Crystal record: Li2CdSiTe4 (P1)

This crystal was derived from Li2BeSiTe4 (I-4) by rearranging the Li and Si atoms into a pattern of space group P1, then replacing Be by Cd.

GPAW relaxed the cell in PBEsol, with GPAW's PBE PAW data sets, plane waves to 550 eV, Gaussian smearing of 0.02 eV. That geometry also served for the hybrid HSE06 (VASP). A copy was also relaxed with the machine-learned potential SevenNet-0.

Computing times, on virtual CPUs of a shared Intel Xeon server
Method | k-points | One run
PBEsol (GPAW) | 4×4×3 | 2.9 min on 6 CPUs
r2SCAN (VASP) | 4×4×3 | not given
HSE06 (VASP) | 2×2×2 | not given
SevenNet-0 | n/a | under 1 s on 1 CPU
One run is the wall time to compute the 16-atom cell from scratch, at fixed geometry with those k-points, plus any analysis of its bands, orbitals and charges, which differs between methods.

An atom moved by 1.6 Å as the cell relaxed, so its bonds may not be those that it was built with. The cell's proportions changed by 45% as it relaxed. Spin-orbit coupling is left out of the properties listed below, though the crystal holds Te.

The crystal is triclinic (P1). Its primitive cell in POSCAR format:
Li2CdSiTe4
1.0
-6.7968 -1.2352 0.1422
-0.681 6.767 0.0802
-0.1527 0.2326 -10.0138
Li Si Cd Te
4 2 2 8
Direct
0.9727 0.9676 0.0035
0.3677 0.8851 0.8775
0.2315 0.5107 0.2306
0.9799 0.499 0.7474
0.4768 0.5495 0.4963
0.4724 0.0522 0.2488
0.3781 0.3902 0.8751
0.2069 0.9941 0.5211
0.1057 0.6091 0.995
0.6031 0.2016 0.4711
0.0926 0.1247 0.7592
0.614 0.7122 0.2815
0.1207 0.5849 0.4901
0.6302 0.158 0.0332
0.6262 0.6551 0.7163
0.1216 0.106 0.2533

At 0 K, SevenNet-0 finds no imaginary vibration in a supercell of 64 atoms.

Method | Band gap (eV) | Formation energy (eV/atom) | Volume per atom (Å³) | Bulk modulus (GPa)
PBEsol | 0.94 | −0.424 | 29.33 | n/a
HSE06 | 1.60 | n/a | n/a | n/a
SevenNet-0 | n/a | −0.494 | 30.44 | 14

In PBEsol the gap is indirect; the valence edge is mainly Te p; the conduction edge is mainly Te p and Si s.